CrFeTe2 (P3m1)

The starting structure is that of CrTe (P6_3/mmc), with 1/2 of the Cr replaced by Fe in one ordered arrangement.

The geometry is from PBE (VASP, 500 eV cutoff) under symmetry constraints. Values from the machine-learned potential PET-OMat-S follow a separate relaxation.

Computing times, on virtual CPUs of a shared server
Method | k-points | One run
PBE (VASP) | 8×8×2 | 3.3 min on 12 CPUs
PET-OMat-S | n/a | under 1 s on 1 CPU
One run is the wall time to compute the 12-atom cell from scratch, at fixed geometry with those k-points, plus any analysis of its bands, orbitals and charges, which differs between methods.

The density of states is a broadened average over interpolated bands, and can be 20% or more from the value at the Fermi level itself. Bulk CrFeTe2 was computed with parallel spins. At its relaxed geometry under PBE, one antiparallel start ends about 160 meV per magnetic atom higher, and no other order was tried.

Trigonal, P3m1 (No. 156), with a = 4.090 Å, c = 16.562 Å
Cr 1a (0, 0, 0.1706), 1a (0, 0, 0.6541), 1a (0, 0, 0.8435)
Fe 1a (0, 0, 0.0074), 1a (0, 0, 0.3379), 1a (0, 0, 0.4867)
Te 1c (2/3, 1/3, 0.0821), 1b (1/3, 2/3, 0.2598), 1c (2/3, 1/3, 0.4118), 1b (1/3, 2/3, 0.5652), 1c (2/3, 1/3, 0.7483), 1b (1/3, 2/3, 0.9327)

At 0 K, PET-OMat-S finds no imaginary vibration in a supercell of 48 atoms. In PBE it is unstable against its elements.

Formation energy (eV/atom): PBE gives 0.025, PET-OMat-S gives 0.012
Bulk modulus (GPa): PET-OMat-S gives 50
Density of states within 0.4 eV of E_F (states/eV per atom): PBE gives 0.79